Relaxed structures: Y2BNBr2

Sheets with different numbers of (001) layers were taken from layered Y2BNBr2, stacked as in the bulk. Indices refer to the conventional cell of the ordered crystal (Cm). Each sheet stands free in vacuum, and its atoms and in-plane lattice relaxed.

A sheet of Y2BNBr2 (Cm), 1 layer, relaxed in PBE+D3(BJ) (VASP):
6
Lattice="3.9538 0.0023 0 -1.7916 3.3078 0 0 0 19.739" pbc="T T F"
Br 1.294 0.701 6.488
Y 1.404 2.899 8.355
N -0.394 1.926 9.348
B 2.611 1.414 10.176
Y 0.766 0.415 11.362
Br 0.805 2.575 13.243

A sheet of Y2BNBr2 (Cm), 2 layers, relaxed in PBE+D3(BJ) (VASP):
12
Lattice="3.9545 0.0038 0 -1.7907 3.3062 0 0 0 29.6246" pbc="T T F"
Br 1.294 0.701 6.494
Y 1.404 2.898 8.361
N -0.394 1.925 9.353
B 2.612 1.415 10.182
Y 0.766 0.415 11.359
Br 0.809 2.576 13.241
Br 0.557 0.301 16.383
Y 0.669 2.5 18.232
N 2.827 1.531 19.233
B 1.877 1.016 20.057
Y 0.031 0.017 21.242
Br 0.072 2.177 23.122
